Relaxed structures from a DFT study of P on O's site in GeO2 (P42/mnm)

They can include metastable forms and reference structures, such as a clean host or a free molecule. Learned potentials proposed many of the starting structures, and made any amorphous part.

A periodic cell (Ge78O155P, charge +2, atomic moments summing to 0.7 μB), relaxed in r2SCAN:
234
Lattice="0 13.235 2.8701 -13.235 0 2.8701 8.8233 4.4117 11.4803" pbc="T T T"
O -5.222 0.873 1.41
O -0.859 5.244 1.431
Ge -2.285 2.353 1.532
O -1.044 0.93 1.696
P -12.078 0.359 2.869
O -7.425 1.338 2.864
O 1.341 1.325 2.929
O -3.156 1.433 2.913
O -10.215 3.001 2.87
O -5.752 3.07 2.87
O -1.387 3.135 2.93
Ge -8.826 4.395 2.87
Ge -4.435 4.436 2.893
Ge 0.013 4.415 2.881
O 1.353 5.749 2.863
O -3.062 5.75 2.866
O -1.336 7.464 2.865
Ge -4.426 8.787 2.868
Ge 0.018 8.81 2.869
O -3.083 10.141 2.869
O 1.015 12.508 4.197
O -9.613 0.843 4.311
Ge -6.597 2.204 4.315
Ge -2.226 2.214 4.348
Ge 2.216 2.196 4.339
O -12.406 3.486 4.299
O -7.977 3.524 4.299
O 0.864 3.546 4.312
O -3.563 3.572 4.319
O -9.694 5.233 4.302
O -5.281 5.277 4.316
O -0.838 5.283 4.313
Ge -11.018 6.604 4.305
Ge -6.628 6.604 4.302
Ge -2.194 6.609 4.303
Ge 2.218 6.605 4.306
O -7.961 7.95 4.298
O -3.548 7.952 4.303
O 0.878 7.972 4.302
O -9.66 9.662 4.311
O -5.258 9.664 4.307
O -0.856 9.673 4.289
Ge -6.606 10.993 4.312
Ge -2.24 10.955 4.328
O -3.526 12.376 4.312
Ge -10.992 2.171 4.356
O -5.755 3.066 5.747
Ge -8.816 4.397 5.743
Ge -4.409 4.416 5.748
Ge 0.008 4.411 5.745
O -7.484 5.748 5.735
O -3.056 5.757 5.737
O 1.352 5.76 5.737
O -10.16 7.46 5.737
O -5.766 7.467 5.733
O -1.34 7.48 5.733
O 3.074 7.472 5.733
Ge -8.798 8.792 5.739
Ge -4.414 8.793 5.742
Ge 0.007 8.818 5.736
O -11.87 10.192 5.739
O -7.464 10.154 5.745
O 1.324 10.217 5.715
O -10.137 11.913 5.739
O -5.738 11.877 5.732
O -1.294 11.854 5.707
Ge -8.728 13.23 5.74
Ge -4.409 13.24 5.75
O -10.171 3.046 5.758
O 3.079 3.05 5.756
O -1.348 3.068 5.759
O -3.064 10.157 5.763
Ge 0 13.244 5.787
Ge -6.608 2.195 7.18
O -7.959 3.541 7.177
O 0.869 3.55 7.179
O -3.551 3.553 7.18
O 5.301 3.565 7.187
O -9.685 5.25 7.172
O 3.54 5.25 7.165
O -5.271 5.27 7.17
O -0.845 5.272 7.177
Ge -6.615 6.607 7.164
Ge -2.195 6.613 7.163
Ge 2.213 6.614 7.168
O -7.957 7.952 7.173
O -3.549 7.953 7.174
O 0.876 7.975 7.168
O -9.661 9.667 7.163
O -5.259 9.67 7.171
O -0.849 9.681 7.168
O 3.537 9.687 7.153
Ge -10.967 10.994 7.178
Ge -6.59 11.013 7.178
Ge -2.185 11.03 7.183
Ge 2.207 11.038 7.173
O -7.927 12.358 7.18
O -3.519 12.39 7.168
O 0.856 12.375 7.182
O -5.277 14.074 7.188
O -0.882 14.089 7.204
O -5.745 3.059 8.611
O -1.34 3.064 8.621
Ge -8.817 4.401 8.609
Ge -4.409 4.414 8.598
Ge 0.012 4.41 8.608
Ge 4.409 4.418 8.602
O -7.486 5.758 8.593
O -3.055 5.751 8.595
O 1.368 5.754 8.611
O 5.668 5.843 8.569
O -5.76 7.477 8.596
O -1.336 7.474 8.595
O 3.072 7.477 8.606
Ge -8.809 8.817 8.604
Ge -4.401 8.819 8.607
Ge 0.007 8.823 8.605
Ge 4.384 8.85 8.584
O -7.466 10.166 8.609
O -3.053 10.168 8.607
O 1.342 10.177 8.602
O -10.146 11.88 8.611
O -5.737 11.873 8.612
O -1.336 11.882 8.616
O 3.059 11.894 8.607
Ge -8.786 13.218 8.624
Ge -4.404 13.224 8.619
Ge -0.009 13.243 8.63
Ge 4.418 13.233 8.614
O -7.458 14.574 8.616
O -3.075 14.586 8.635
O 1.347 14.575 8.629
Ge 6.537 6.765 9.95
O -3.548 3.547 10.045
O 0.882 3.543 10.039
O -5.287 5.263 10.019
O -0.837 5.266 10.044
Ge -6.632 6.622 10.007
Ge -2.194 6.611 10.012
Ge 2.211 6.623 10.041
O -7.972 7.981 10.035
O -3.547 7.957 10.041
O 0.861 7.961 10.042
O -5.246 9.691 10.038
O -0.859 9.671 10.044
O 3.534 9.705 10.026
Ge -6.602 11.018 10.046
Ge -2.202 11.018 10.047
Ge 2.185 11.044 10.038
O 5.269 12.363 10.045
O -9.668 14.085 10.048
O 3.554 14.085 10.05
O 3.598 5.285 10.068
O 5.215 7.998 10.065
O -7.946 12.366 10.057
O -3.541 12.368 10.054
O 0.849 12.377 10.052
O -5.265 14.08 10.054
O -0.867 14.093 10.06
Ge -2.207 15.444 10.064
Ge 2.211 15.436 10.059
Ge -4.408 4.418 11.435
O -3.066 5.737 11.422
O -5.797 7.546 11.424
Ge 4.375 4.343 11.479
Ge 0.038 4.394 11.467
Ge 7.781 4.762 11.48
O 5.96 5.631 11.48
O 1.381 5.749 11.476
O 7.474 7.425 11.481
O -1.346 7.462 11.462
O 3.06 7.499 11.476
Ge -4.397 8.826 11.472
Ge 0.003 8.819 11.476
Ge 4.353 8.893 11.478
O -7.472 10.158 11.481
O -3.056 10.154 11.492
O 1.341 10.163 11.478
O 5.757 10.166 11.479
O -5.745 11.872 11.488
O -1.343 11.871 11.486
O 3.053 11.877 11.48
Ge -4.404 13.227 11.485
Ge -0.013 13.232 11.485
Ge 4.4 13.211 11.474
O -7.468 14.58 11.489
O -3.063 14.582 11.495
O 1.345 14.571 11.483
O 5.758 14.566 11.458
O 3.079 16.291 11.493
O -5.455 5.34 12.654
O -0.787 5.255 12.906
Ge -2.167 6.585 12.864
Ge 2.222 6.626 12.908
O -3.582 7.896 12.925
O 0.844 7.941 12.917
O 5.216 7.997 12.893
O -0.871 9.65 12.92
O -5.271 9.655 12.922
O 3.534 9.701 12.931
Ge -6.613 11.026 12.914
Ge -2.2 11.021 12.92
Ge 2.181 11.031 12.914
Ge 6.624 11.025 12.915
O -3.538 12.377 12.925
O 0.851 12.37 12.911
O 5.271 12.364 12.91
O -5.262 14.085 12.922
O -0.866 14.08 12.927
O 3.558 14.078 12.912
O 7.967 14.082 12.927
Ge -6.598 15.441 12.911
Ge -2.195 15.438 12.919
Ge 2.205 15.413 12.911
Ge 6.583 15.366 12.892
O 5.297 16.788 12.908
O 1.335 10.158 14.348
O 3.05 11.877 14.348
Ge 0.008 13.219 14.347
O -1.317 16.285 14.349
O 3.072 16.262 14.349
O 7.426 16.253 14.35
Ge -4.396 8.815 14.352
O -3.058 10.152 14.353
O -5.749 11.875 14.352
O -1.338 11.871 14.354
Ge -4.405 13.228 14.352
O -3.082 14.622 14.375
O 1.354 14.563 14.351
O -5.704 16.263 14.384
O -3.535 12.379 15.783
Ge -2.142 15.403 15.782
O 0.898 16.767 15.778
O -3.396 16.918 15.891

A periodic cell (Ge78O155P, charge +5), relaxed in r2SCAN:
234
Lattice="0 13.235 2.8701 -13.235 0 2.8701 8.8233 4.4117 11.4803" pbc="T T T"
O -5.259 0.86 1.434
O -0.915 0.917 1.414
O -0.838 5.25 1.443
Ge -2.23 2.416 1.513
O 1.343 1.337 2.822
O -7.425 1.386 2.866
O -3.065 1.402 2.856
O -10.238 2.981 2.871
O -5.753 3.079 2.867
O -1.329 3.11 2.918
Ge -8.78 4.441 2.873
Ge -4.435 4.438 2.892
Ge 0.03 4.432 2.893
O -3.064 5.739 2.868
O -7.472 5.76 2.87
O -1.346 7.433 2.867
O -5.768 7.455 2.87
Ge 0.01 8.726 2.869
Ge -4.439 8.765 2.868
O -3.096 10.113 2.87
O -1.285 11.684 2.87
O -3.423 12.449 4.219
O 0.936 12.398 4.178
O -9.704 0.863 4.283
Ge -6.577 2.223 4.324
Ge -2.218 2.216 4.337
Ge 2.207 2.189 4.349
O -12.388 3.486 4.283
O -7.982 3.526 4.3
O 0.874 3.536 4.309
O -3.561 3.554 4.309
O -9.687 5.22 4.305
O -5.275 5.265 4.327
O -0.833 5.271 4.319
Ge -11.001 6.596 4.305
Ge -6.604 6.6 4.311
Ge -2.207 6.584 4.31
Ge 2.24 6.588 4.319
O -7.946 7.944 4.292
O -3.547 7.943 4.307
O 0.888 7.938 4.309
O -0.841 9.612 4.295
O -9.631 9.662 4.331
O -5.264 9.653 4.309
Ge -2.221 10.853 4.334
Ge -6.623 10.966 4.325
Ge -10.944 2.308 4.415
O -11.855 5.735 5.737
O -3.06 5.738 5.746
O 1.37 5.741 5.747
O -7.467 5.755 5.742
O -1.351 7.449 5.738
O -10.147 7.452 5.741
O -5.761 7.458 5.745
O 3.079 7.477 5.743
Ge -8.767 8.747 5.743
Ge -4.421 8.775 5.747
O -11.852 10.128 5.738
O -5.731 11.885 5.71
O -1.312 11.859 5.666
O -10.371 12.083 5.737
P -11.711 13.118 5.737
Ge -8.68 13.326 5.738
Ge -4.379 13.257 5.74
Ge -0.035 13.257 5.719
O 3.089 3.047 5.76
O -10.14 3.08 5.811
O -5.755 3.063 5.756
O -1.34 3.059 5.751
Ge -8.775 4.423 5.762
Ge -4.4 4.401 5.762
Ge 0.013 4.401 5.755
Ge -0.009 8.753 5.753
O -7.47 10.152 5.755
O -3.085 10.158 5.762
O 1.304 10.15 5.758
O -9.632 9.665 7.147
O 3.541 9.69 7.146
O -7.994 12.359 7.146
O -3.518 12.39 7.146
O 0.851 12.395 7.124
O -0.869 14.1 7.147
Ge -6.614 2.185 7.181
O -7.941 3.545 7.19
O -3.55 3.54 7.194
O 0.878 3.543 7.189
O 5.314 3.563 7.211
O -9.655 5.26 7.188
O -5.263 5.253 7.193
O -0.849 5.257 7.184
O 3.571 5.258 7.188
Ge -6.591 6.593 7.186
Ge -2.202 6.593 7.174
Ge 2.217 6.604 7.178
O -7.942 7.94 7.189
O -3.546 7.944 7.178
O 0.863 7.945 7.184
O -5.259 9.667 7.169
O -0.864 9.666 7.157
Ge -11.009 10.839 7.242
Ge -6.58 11.013 7.171
Ge -2.184 11.028 7.176
Ge 2.194 11.042 7.181
O -5.256 14.093 7.165
O -5.743 3.047 8.626
O -1.347 3.06 8.62
Ge -8.805 4.396 8.626
Ge -4.409 4.39 8.629
Ge 0.007 4.399 8.613
Ge 4.438 4.427 8.616
O -7.466 5.747 8.616
O -3.067 5.734 8.617
O 1.354 5.745 8.621
O 5.76 5.808 8.63
O -5.746 7.468 8.613
O -1.342 7.458 8.602
O 3.068 7.469 8.613
Ge -8.789 8.802 8.621
Ge -4.395 8.818 8.604
Ge -0.007 8.82 8.601
Ge 4.372 8.854 8.588
O -7.471 10.174 8.598
O -3.054 10.173 8.6
O 1.331 10.181 8.594
O -10.193 11.865 8.572
O -5.758 11.894 8.592
O -1.336 11.892 8.592
O 3.05 11.899 8.597
Ge -8.815 13.215 8.614
Ge -4.402 13.229 8.606
Ge -0.006 13.241 8.596
Ge 4.414 13.231 8.608
O -7.479 14.572 8.593
O -3.066 14.577 8.615
O 1.345 14.574 8.618
Ge -6.62 6.618 10.025
Ge -2.209 6.6 10.01
Ge 2.18 6.63 10.038
Ge 6.591 6.829 9.969
O -3.54 7.951 10.047
O 0.861 7.974 10.041
O -5.248 9.693 10.029
O -0.854 9.688 10.031
O 3.524 9.706 10.025
Ge -6.609 11.024 10.036
Ge -2.2 11.03 10.034
Ge 2.18 11.048 10.028
O -7.971 12.364 10.037
O -3.548 12.367 10.039
O 0.847 12.379 10.031
O 5.264 12.361 10.04
O -9.696 14.075 10.028
O -5.272 14.081 10.04
O -0.867 14.089 10.037
O 3.551 14.082 10.044
O 0.86 3.532 10.056
O -3.554 3.554 10.1
O -0.868 5.247 10.064
O -5.277 5.262 10.075
O 3.561 5.265 10.053
O -7.96 7.969 10.058
O 5.219 8.01 10.05
Ge -2.206 15.435 10.052
Ge 2.226 15.441 10.062
O -5.734 7.516 11.436
O -1.321 7.492 11.415
Ge 4.235 4.346 11.482
Ge -4.445 4.424 11.503
Ge 0.001 4.384 11.474
Ge 7.129 4.548 11.479
O -3.068 5.744 11.531
O 1.358 5.743 11.496
O 5.795 5.78 11.482
O 3.065 7.485 11.467
O 7.448 7.527 11.48
Ge -4.385 8.851 11.458
Ge 0.02 8.86 11.462
Ge 4.356 8.893 11.473
O -3.038 10.149 11.482
O -7.476 10.158 11.469
O 1.344 10.176 11.477
O 5.76 10.156 11.472
O -5.759 11.877 11.474
O -1.34 11.874 11.477
O 3.051 11.877 11.471
Ge -4.413 13.225 11.472
Ge -0.015 13.233 11.466
Ge 4.384 13.198 11.47
O -7.48 14.579 11.485
O -3.073 14.578 11.486
O 1.345 14.573 11.471
O 5.737 14.566 11.457
O 3.112 16.283 11.521
Ge -2.125 6.719 12.811
O -5.324 5.325 12.936
O -0.876 5.274 12.932
Ge 2.22 6.662 12.9
O -3.566 7.898 12.938
O 0.828 7.948 12.914
O 5.219 8.005 12.903
O -0.873 9.643 12.924
O -5.253 9.666 12.904
O 3.53 9.698 12.925
Ge -6.627 11.022 12.898
Ge -2.194 11.028 12.91
Ge 2.194 11.038 12.906
Ge 6.607 11.008 12.911
O -3.551 12.351 12.903
O 0.861 12.373 12.898
O 5.27 12.359 12.905
O 7.98 14.021 12.921
O -5.277 14.069 12.924
O -0.862 14.082 12.922
O 3.55 14.069 12.917
Ge 6.6 15.264 12.886
Ge -6.598 15.431 12.912
Ge -2.206 15.435 12.899
Ge 2.186 15.393 12.903
O 5.406 16.86 13.008
Ge -4.391 8.853 14.348
O -3.04 10.152 14.349
O -5.758 11.847 14.346
Ge -4.425 13.166 14.33
Ge 0.02 13.205 14.33
O -3.1 14.548 14.326
O -1.331 11.874 14.353
O 1.338 14.563 14.358
O 3.037 16.237 14.361
O -5.722 16.261 14.424
O -1.366 16.264 14.381
Ge -2.187 15.248 15.714
O -3.526 12.35 15.775
O 0.826 16.762 15.806
O -3.474 16.805 15.906

A periodic cell (Ge78O155P, charge +4, atomic moments summing to 0.7 μB), relaxed in r2SCAN:
234
Lattice="0 13.235 2.8701 -13.235 0 2.8701 8.8233 4.4117 11.4803" pbc="T T T"
O -5.215 0.892 1.411
O -0.845 5.253 1.437
Ge -2.264 2.377 1.519
O -0.891 1.005 1.612
O 1.374 1.335 2.86
O -7.431 1.368 2.862
O -3.088 1.398 2.883
O -10.239 3.002 2.871
O -5.762 3.084 2.867
O -1.378 3.145 2.923
Ge -8.786 4.447 2.871
Ge -4.438 4.439 2.889
Ge 0.01 4.432 2.891
O -3.064 5.743 2.864
O -7.471 5.769 2.87
O -1.354 7.458 2.864
Ge -4.43 8.796 2.869
Ge -0.01 8.78 2.869
O -3.085 10.132 2.87
O -1.397 11.8 2.87
O -9.694 0.884 4.295
Ge -6.591 2.223 4.319
Ge -2.226 2.224 4.341
O -12.397 3.478 4.289
O -7.989 3.535 4.299
O 0.859 3.542 4.308
O -3.574 3.561 4.31
O -9.69 5.241 4.303
O -5.278 5.281 4.317
O -0.838 5.291 4.318
Ge -11.019 6.613 4.305
Ge -6.606 6.62 4.307
Ge -2.211 6.606 4.305
Ge 2.219 6.608 4.312
O -7.959 7.953 4.293
O -3.556 7.956 4.306
O 0.867 7.964 4.303
O -9.638 9.682 4.328
O -5.262 9.681 4.31
O -0.851 9.674 4.295
Ge -2.253 10.937 4.335
Ge -6.621 10.999 4.318
O -3.534 12.371 4.303
O 0.945 12.388 4.251
Ge 2.21 2.203 4.354
Ge -10.941 2.304 4.414
O -5.765 3.074 5.749
Ge -4.409 4.416 5.747
O -11.87 5.744 5.734
O -7.471 5.769 5.736
O -3.062 5.753 5.739
O 1.36 5.757 5.742
O -10.164 7.472 5.738
O -5.767 7.481 5.741
O -1.357 7.476 5.733
O 3.064 7.494 5.737
Ge -8.779 8.77 5.741
Ge -4.42 8.802 5.745
Ge -0.016 8.791 5.746
O -11.861 10.154 5.738
O -7.471 10.158 5.747
O -5.777 11.911 5.728
O -1.317 11.888 5.698
O -10.405 12.099 5.738
P -11.901 13.167 5.739
Ge -4.405 13.248 5.743
Ge -8.729 13.319 5.739
O -10.147 3.099 5.809
O -1.352 3.076 5.753
O 3.077 3.064 5.761
Ge -8.786 4.439 5.757
Ge 0.004 4.415 5.75
O -3.066 10.158 5.769
O 1.32 10.165 5.759
Ge -0.011 13.258 5.797
O -9.639 9.687 7.148
Ge -6.619 2.198 7.177
Ge -2.21 2.211 7.183
O -7.95 3.558 7.183
O -3.556 3.552 7.177
O 0.864 3.553 7.18
O 5.296 3.568 7.194
O -9.665 5.28 7.183
O -5.269 5.273 7.173
O -0.849 5.277 7.18
O 3.56 5.272 7.179
Ge -6.601 6.613 7.177
Ge -2.204 6.614 7.166
Ge 2.21 6.618 7.175
O -7.957 7.953 7.184
O -3.556 7.956 7.176
O 0.857 7.96 7.177
O -5.262 9.688 7.17
O -0.856 9.687 7.167
O 3.544 9.696 7.155
Ge -11.002 10.887 7.233
Ge -6.603 11.023 7.173
Ge -2.19 11.039 7.184
Ge 2.206 11.04 7.191
O -8.019 12.359 7.151
O -3.538 12.388 7.162
O 0.859 12.39 7.172
O -5.268 14.099 7.173
O -0.861 14.118 7.194
O -5.749 3.063 8.614
O -1.348 3.07 8.614
O 3.07 3.072 8.632
Ge -8.813 4.412 8.619
Ge -4.413 4.41 8.595
Ge 0.007 4.412 8.608
Ge 4.414 4.423 8.612
O -3.063 5.748 8.601
O 1.365 5.749 8.62
O -7.472 5.761 8.604
O 5.737 5.808 8.602
O -5.759 7.489 8.604
O -1.346 7.479 8.596
O 3.065 7.481 8.611
Ge -8.802 8.814 8.617
Ge -4.402 8.831 8.603
Ge 0 8.829 8.605
Ge 4.376 8.851 8.591
O -7.478 10.178 8.602
O -3.052 10.174 8.607
O 1.341 10.183 8.606
O -10.183 11.877 8.596
O -5.774 11.903 8.597
O -1.343 11.901 8.607
O 3.056 11.905 8.608
Ge -8.818 13.224 8.622
Ge -4.41 13.233 8.611
Ge -0.01 13.249 8.63
Ge 4.416 13.242 8.615
O -7.482 14.578 8.597
O -3.071 14.584 8.622
O 1.346 14.581 8.627
O 0.855 3.543 10.05
O -5.269 5.285 10.028
Ge -6.628 6.631 10.017
Ge -2.204 6.614 10.002
Ge 2.198 6.625 10.043
Ge 6.558 6.789 9.963
O -7.975 7.974 10.049
O -3.554 7.954 10.045
O 0.863 7.973 10.04
O -5.249 9.707 10.029
O -0.848 9.698 10.037
O 3.534 9.712 10.028
Ge -6.613 11.03 10.04
Ge -2.204 11.032 10.043
Ge 2.188 11.055 10.038
O -7.971 12.371 10.046
O -3.556 12.369 10.045
O 0.848 12.383 10.049
O 5.263 12.368 10.043
O -9.686 14.091 10.041
O -5.275 14.089 10.044
O 3.551 14.095 10.049
O -3.548 3.556 10.053
O -0.858 5.267 10.051
O 3.605 5.298 10.076
O 5.207 7.989 10.066
O -0.868 14.1 10.056
Ge 2.213 15.448 10.064
Ge -4.42 4.427 11.426
O -1.325 7.51 11.415
O -5.785 7.554 11.43
Ge 4.354 4.339 11.482
Ge 0.003 4.396 11.469
Ge 7.733 4.708 11.48
O 5.999 5.618 11.482
O -3.036 5.744 11.493
O 1.359 5.747 11.492
O 3.047 7.508 11.472
O 7.462 7.479 11.481
Ge -4.401 8.847 11.46
Ge 0.027 8.86 11.465
Ge 4.351 8.895 11.476
O -3.046 10.15 11.488
O -7.474 10.157 11.476
O 1.352 10.181 11.483
O 5.76 10.158 11.475
O -5.762 11.881 11.48
O -1.347 11.882 11.484
O 3.055 11.89 11.477
Ge -4.415 13.232 11.476
Ge -0.012 13.24 11.48
Ge 4.393 13.219 11.474
O -7.478 14.588 11.483
O -3.071 14.583 11.484
O 1.343 14.58 11.482
O 5.754 14.567 11.45
O -5.303 5.414 12.737
Ge -2.119 6.714 12.809
O -0.867 5.295 12.92
Ge 2.226 6.646 12.9
O -3.573 7.889 12.934
O 0.829 7.949 12.918
O 5.205 7.986 12.892
O -5.257 9.666 12.913
O -0.87 9.657 12.923
O 3.536 9.708 12.928
Ge -6.627 11.029 12.905
Ge -2.203 11.034 12.915
Ge 6.606 11.023 12.912
Ge 2.198 11.051 12.913
O -3.559 12.362 12.912
O 0.856 12.377 12.908
O 5.265 12.369 12.908
O -5.274 14.087 12.919
O -0.862 14.089 12.925
O 3.555 14.092 12.916
O 7.97 14.081 12.92
Ge 6.568 15.347 12.885
Ge -6.604 15.448 12.907
Ge -2.199 15.437 12.896
Ge 2.194 15.421 12.911
O 5.292 16.783 12.924
Ge -4.399 8.841 14.35
O -5.763 11.865 14.349
Ge -4.432 13.201 14.339
Ge 0.016 13.22 14.337
O -3.088 14.566 14.328
O -3.048 10.153 14.351
O -1.344 11.888 14.356
O 3.055 11.891 14.351
O 1.342 14.576 14.358
O -5.726 16.292 14.394
O -1.357 16.28 14.362
O 3.03 16.287 14.361
Ge -2.18 15.295 15.724
O -3.547 12.372 15.78
O -3.467 16.796 15.837
O 0.804 16.765 15.807

A periodic cell (Ge32O63P, charge +1), relaxed in r2SCAN:
96
Lattice="0 8.8233 -5.7402 8.8233 0 -5.7402 -8.8233 0 -5.7402" pbc="T T T"
O 0.775 7.783 -15.692
O -1.361 7.483 -14.351
O -3.524 7.89 -12.979
O 0.842 3.509 -12.88
O -0.842 5.276 -12.943
Ge -2.171 6.601 -12.923
Ge 2.212 6.609 -12.92
O 0.851 7.94 -12.904
O 5.258 7.936 -12.922
Ge -4.284 8.764 -11.593
O -1.347 3.075 -11.486
O 3.083 3.254 -11.474
Ge -0.043 4.469 -11.502
O 1.362 5.748 -11.485
O -3.049 5.755 -11.492
O 7.413 7.446 -11.481
O -5.818 7.499 -11.534
O -1.365 7.497 -11.487
O 3.061 7.487 -11.494
Ge 0.001 8.819 -11.474
Ge 4.413 8.818 -11.5
O -0.813 0.852 -10.055
Ge -2.183 2.204 -10.058
O -3.548 3.541 -10.059
O -5.239 5.287 -10.068
Ge -6.628 6.553 -10.052
Ge -2.206 6.632 -10.056
Ge 2.215 6.627 -10.052
O 0.845 7.943 -10.051
O 5.274 7.928 -10.079
O -3.589 7.963 -10.07
O 5.284 3.549 -10.046
O 0.741 3.681 -10.019
O -0.884 5.324 -10.05
O 3.591 5.31 -10.025
Ge 6.628 6.583 -10.027
Ge 2.11 2.607 -9.939
Ge 4.453 8.799 -8.675
Ge 0.015 0.005 -8.585
O -2.999 1.319 -8.648
O -5.745 3.102 -8.646
O -1.348 3.088 -8.617
O 3.098 3.1 -8.557
Ge -4.386 4.422 -8.624
Ge 4.462 4.437 -8.611
Ge -0.072 4.486 -8.571
O -7.42 5.678 -8.591
O 1.363 5.728 -8.629
O 5.799 5.729 -8.608
O -3.057 5.757 -8.632
O -5.781 7.497 -8.645
O -1.389 7.508 -8.616
O 3.053 7.492 -8.621
Ge -4.41 8.761 -8.6
O 1.339 1.382 -8.536
O -5.084 0.887 -7.273
O -0.858 0.857 -7.164
O 3.564 0.854 -7.21
Ge -2.198 2.208 -7.196
Ge 6.621 2.186 -7.18
Ge -6.502 2.263 -7.213
O -3.545 3.547 -7.191
O 5.28 3.535 -7.18
O 0.843 3.567 -7.179
O -5.211 5.33 -7.203
O 3.584 5.281 -7.179
Ge -2.229 6.606 -7.2
Ge 2.203 6.581 -7.207
O 0.782 7.838 -7.228
Ge 2.183 2.189 -7.139
O -0.873 5.3 -7.145
O 5.788 1.318 -5.757
Ge 4.428 4.402 -5.751
O 1.361 5.714 -5.751
O -3.04 1.329 -5.748
O 1.355 1.324 -5.722
O -1.351 3.064 -5.746
O 3.062 3.062 -5.744
Ge 0.004 4.387 -5.729
Ge -4.37 4.46 -5.747
O -3.039 5.746 -5.741
Ge -0.082 8.645 -5.727
P -6.955 0.923 -5.486
O -5.459 0.74 -4.632
O -0.847 0.863 -4.295
O 3.59 0.868 -4.337
Ge -2.199 2.203 -4.314
Ge 2.217 2.183 -4.31
O 0.858 3.517 -4.301
O -0.837 5.253 -4.294
Ge 0.024 0.001 -2.873
O -3.115 1.323 -2.91
O 1.404 1.322 -2.879
O -1.352 3.038 -2.866
Ge 0.026 4.369 -2.867
O -0.807 0.86 -1.412

A periodic cell (Ge32O63P, charge +1), relaxed in r2SCAN:
96
Lattice="0 8.8233 -5.7402 8.8233 0 -5.7402 -8.8233 0 -5.7402" pbc="T T T"
O 1.062 8.171 -15.891
O 1.326 5.81 -14.378
O -1.266 7.419 -14.382
Ge -4.374 8.809 -14.361
O 0.851 3.499 -12.91
O -0.847 5.24 -12.908
Ge -2.164 6.606 -12.916
Ge 2.206 6.61 -12.923
O -3.477 7.957 -12.936
O 0.868 7.952 -12.903
O 5.301 7.954 -12.921
O -1.329 3.009 -11.474
Ge 0.029 4.4 -11.476
Ge -4.444 4.469 -11.484
O 1.357 5.742 -11.489
O -3.06 5.754 -11.487
O 7.434 7.432 -11.478
O -5.698 7.477 -11.502
O -1.317 7.451 -11.481
O 3.073 7.45 -11.486
Ge -4.325 8.804 -11.482
Ge 4.396 8.765 -11.484
O -3.593 3.568 -10.068
O 5.255 3.555 -10.052
O -0.865 5.246 -10.053
O 3.532 5.252 -10.051
Ge -6.567 6.629 -10.058
O 0.87 7.937 -10.069
Ge 2.181 2.177 -9.976
Ge -2.27 2.325 -9.964
O 0.841 3.55 -10.021
O -5.274 5.274 -10.031
Ge 6.595 6.541 -10.027
Ge -2.18 6.601 -10.05
Ge 2.209 6.606 -10.05
O -3.496 7.95 -10.032
O 5.31 7.95 -10.047
O -1.064 0.879 -9.787
Ge 0.021 0.01 -8.56
O -3.136 1.428 -8.578
O 5.69 1.421 -8.64
O -5.755 3.039 -8.608
O 3.062 3.047 -8.588
O -1.372 3.127 -8.564
O 7.446 3.133 -8.648
Ge -8.8 4.413 -8.611
Ge -4.436 4.398 -8.59
Ge 0.008 4.431 -8.595
Ge 4.385 4.407 -8.626
O -3.073 5.723 -8.627
O 5.762 5.734 -8.591
O 1.342 5.771 -8.613
O -1.312 7.421 -8.595
O -5.728 7.467 -8.597
O 3.101 7.464 -8.637
Ge 0.044 8.776 -8.628
O 1.336 1.341 -8.477
Ge 6.556 2.322 -7.252
O -5.18 0.824 -7.19
Ge -6.58 2.108 -7.203
Ge -2.204 2.211 -7.153
O -3.569 3.553 -7.16
O 0.873 3.575 -7.161
O 5.229 3.566 -7.153
O -5.297 5.25 -7.174
O -0.848 5.281 -7.154
O 3.538 5.278 -7.191
Ge -2.236 6.545 -7.199
Ge 2.204 6.641 -7.192
O 0.926 8.007 -7.166
O -0.882 0.84 -7.147
O 3.608 0.871 -7.147
Ge 2.216 2.211 -7.13
Ge -0.002 0.003 -5.729
Ge 7.872 0.319 -5.75
O 5.961 1.22 -5.742
O 1.359 1.341 -5.722
O -3.047 1.351 -5.733
O -5.798 3.012 -5.735
O -1.335 3.07 -5.735
O 3.071 3.084 -5.726
Ge -4.452 4.37 -5.739
Ge 0.024 4.42 -5.732
O -3.09 5.734 -5.741
O 1.367 5.788 -5.731
P -7.597 0.646 -5.613
O -5.216 0.821 -4.304
O -0.861 0.837 -4.303
O 3.615 0.867 -4.334
Ge -2.194 2.205 -4.317
Ge 2.218 2.199 -4.312
O 0.876 3.562 -4.297
O -0.846 5.272 -4.316
Ge -4.386 0 -2.87
O 1.368 1.308 -2.937
O -1.03 0.905 -1.686
